Relaxed structures: MoSSe

In MoSSe, one Se atom in 8 was replaced by Cl or Sb. All runs used one cell of 24 atoms, in which the atoms and the lattice relaxed.

Cl substituting for Se in MoSSe (P-6m2), 1 in 8, spin-polarized, relaxed in PBE+D3(BJ) (VASP):
{"group": "P3m1", "cell": {"a": 6.39, "c": 12.368}, "sites": [["Cl", "1a", 0, 0, 0.134], ["Mo", "1a", 0, 0, 0.4998], ["Mo", "1c", "2/3", "1/3", 0.0004], ["Mo", "3d", 0.1661, 0.3322, 0.0009], ["Mo", "3d", 0.5, 0.0001, 0.4996], ["S", "1c", "2/3", "1/3", 0.3741], ["S", "1c", "2/3", "1/3", 0.6253], ["S", "3d", 0.1665, 0.333, 0.374], ["S", "3d", 0.1667, 0.3335, 0.6252], ["Se", "1a", 0, 0, 0.861], ["Se", "3d", 0.003, 0.5015, 0.8624], ["Se", "3d", 0.5004, 0.0008, 0.1396]]}

Sb substituting for Se in MoSSe (P-6m2), 1 in 8, spin-polarized, relaxed in PBE+D3(BJ) (VASP):
{"group": "P3m1", "cell": {"a": 6.415, "c": 12.55}, "sites": [["Mo", "1a", 0, 0, 0.5014], ["Mo", "1c", "2/3", "1/3", 0.9971], ["Mo", "3d", 0.1653, 0.3305, 0.995], ["Mo", "3d", 0.5001, 0.0003, 0.502], ["S", "1c", "2/3", "1/3", 0.3781], ["S", "1c", "2/3", "1/3", 0.625], ["S", "3d", 0.1665, 0.333, 0.625], ["S", "3d", 0.1672, 0.3344, 0.3785], ["Sb", "1a", 0, 0, 0.1598], ["Se", "1a", 0, 0, 0.86], ["Se", "3d", 0.5, 0.0001, 0.8604], ["Se", "3d", 0.5005, 0.001, 0.1321]]}
